Crystal record: Cr2Ru3Ir3 (Fmmm)

This crystal was derived from CrIr3 (Pm-3m) by replacing 50% of the Ir by Ru in an ordered pattern.

How was it computed?
We optimised the atoms and lattice with plane-wave r2SCAN in our DFT code, keeping the symmetry. We then ran PBEsol+SOC (VASP) on the result. For comparison we relaxed it with PBEsol (our DFT code).

Computing times, on virtual CPUs of a shared AMD EPYC server
Method | k-points | One run
r2SCAN (our DFT code) | 10×10×10 | 2.6 min on 2 CPUs
PBEsol (our DFT code) | 10×10×10 | 72 s on 2 CPUs
PBEsol+SOC (VASP) | 10×10×10 | not given
TASK (VASP) | 10×10×10 | not given
r2SCAN (our DFT code, second run) | 10×10×10 | 78 s on 2 CPUs
PBEsol+DMFT (w2dynamics) | 8×8×8 | not given
One run is the wall time to compute the 8-atom cell from scratch, at fixed geometry with those k-points, plus any analysis of its bands, orbitals and charges, which differs between methods. DMFT's k-points and times are for primitive cells, which can have fewer atoms, and one run covers its bands and all the iterations of its loop.

r2SCAN tends to overstate a metal's moments. The density of states is a broadened average over interpolated bands, and can be 20% or more from the value at the Fermi level itself. The spins were started parallel, and another order may lie lower.

Where are the atoms?
data_Cr2Ru3Ir3
_symmetry_space_group_name_H-M 'Fmmm'
_symmetry_Int_Tables_number 69
_cell_length_a 7.563
_cell_length_b 7.586
_cell_length_c 7.62
_cell_angle_alpha 90
_cell_angle_beta 90
_cell_angle_gamma 90
loop_
_atom_site_label
_atom_site_fract_x
_atom_site_fract_y
_atom_site_fract_z
Cr1 0.25 0 0.25
Ru1 0.25 0.25 0
Ru2 0 0 0.5
Ir1 0 0 0
Ir2 0 0.25 0.25

What does the calculation predict?
Property | Method and value
Formation energy (eV/atom) | PBEsol gives −0.088
Spin moment per atom (μB) | PBEsol gives 0.16, PBEsol+SOC gives 0.18
Volume per atom (Å³) | PBEsol gives 13.19
Bulk modulus (GPa) | PBEsol gives 333
Density of states within 0.4 eV of E_F (states/eV per atom) | PBEsol gives 0.96, PBEsol+SOC gives 1.01
Shear modulus (GPa) | PBEsol gives 204

The hybrid HSE06 in our DFT code has no result, as its electronic state failed the program's own checks. Dynamical mean-field theory (PBEsol+DMFT in w2dynamics; U = 4.5 eV and J = 0.7 eV on Cr d; U = 4.7 eV and J = 0.62 eV on Ru d) describes the paramagnet at 600 K. Such results depend on U and J. The paramagnet is a Fermi liquid. It has a mass enhancement of 1.5 and unscreened d moments of up to 0.8 μB.

What is known of its stability?
At 0 K, r2SCAN finds no imaginary vibration at the zone centre.